Magnetic moments of Cr2VO5 (Cmcm)

The starting structure is that of Al2TiO5 (Cmcm), with Al replaced by Cr, and Ti replaced by V.

VASP relaxed the atoms and the lattice in PBE+U, with PBE PAW potentials (O, V_pv, Cr_pv), a 520 eV cutoff, Gaussian smearing of 0.05 eV, U = 3.25 eV on V d, U = 3.7 eV on Cr d and 6×6×2 k-points along the computed cell's own vectors. r2SCAN was run once at that geometry, with no U, from the same starting spins. Its potential for Cr has the 3p shell in the core. The spins are collinear and spin–orbit coupling is left out, so no moment has an orbital part. An atom's moment is the part within a sphere round it, so the atoms' moments needn't add up to the cell's. In a test, such moments on V to Ni lay typically 0.2 to 0.4 μB from measured ordered moments. In a test, a search of spin orders like the one below ended with antiparallel spins for three in four known antiferromagnets, and with parallel ones for seven in eight ferromagnets.

Computing times, on virtual CPUs of a shared Intel Xeon server
Method | k-points | Work | Runs | Total CPU time
PBE+U (VASP) | 6×6×2 | 1 cell of 16 atoms, relaxed | 5 | 59 min
r2SCAN (VASP) | 6×6×2 | 1 cell of 16 atoms, fixed geometry | 1 | 32 min
A total includes any relaxation, mostly from another method's geometry, and further runs for band edges, spin states, other properties or references, whose cells and meshes can differ.

The PBE+U formation energy is against the pure elements, each relaxed by the same method but with no U on V or Cr. It includes the fitted corrections of Wang et al. (2021) that the Materials Project uses: −0.687 eV for each O, −1.700 eV for each V and −1.999 eV for each Cr. In a test on known compounds, such values lay typically 0.05 eV per atom from measured enthalpies, and over 0.18 in one case of ten. It doesn't show whether the crystal is stable against other compounds.

Property | Method and value
Net spin moment of the 16-atom cell | PBE+U gives 14.00 μB, r2SCAN gives 14.00 μB
Formation energy | PBE+U gives −2.364 eV/atom
Volume | PBE+U gives 11.49 Å³ per atom

In PBE+U the state given has parallel spins, and a gap at the computed k-points. Its spins started with sizes of 3 μB on V and 4 μB on Cr. The crystal was first relaxed from a start with parallel spins, and two other patterns of signs were then tried at that geometry. The first state is the one given. The nearest other had antiparallel spins that cancel, and lay 31 meV per atom of Cr or V above it. An order that wasn't tried may lie lower. The relaxation kept the symmetry of the atoms and their starting spins. Any distortions of under 0.02 Å were then averaged out.

The crystal is orthorhombic (Cmcm). Its 16-atom cell in JSON:
{"lattice_angstrom": [[1.9249, -4.8527, 0.0], [1.9249, 4.8527, 0.0], [0.0, 0.0, 9.8384]], "species": ["O", "O", "O", "O", "O", "O", "O", "O", "O", "O", "V", "V", "Cr", "Cr", "Cr", "Cr"], "fractional": [[0.188, 0.812, 0.5708], [0.812, 0.188, 0.4292], [0.812, 0.188, 0.0708], [0.188, 0.812, 0.9292], [0.4487, 0.5513, 0.6172], [0.5513, 0.4487, 0.3828], [0.752, 0.248, 0.75], [0.248, 0.752, 0.25], [0.4487, 0.5513, 0.8828], [0.5513, 0.4487, 0.1172], [0.3156, 0.6844, 0.75], [0.6844, 0.3156, 0.25], [0.3557, 0.6443, 0.4403], [0.6443, 0.3557, 0.5597], [0.3557, 0.6443, 0.0597], [0.6443, 0.3557, 0.9403]]}

Spin moments in μB, in the same order of atoms:
PBE+U: −0.04 −0.04 −0.04 −0.04 −0.11 −0.11 −0.06 −0.06 −0.11 −0.11 1.24 1.24 2.95 2.95 2.95 2.95
r2SCAN: 0.00 0.00 0.00 0.00 −0.12 −0.12 −0.04 −0.04 −0.12 −0.12 1.33 1.33 2.86 2.86 2.86 2.86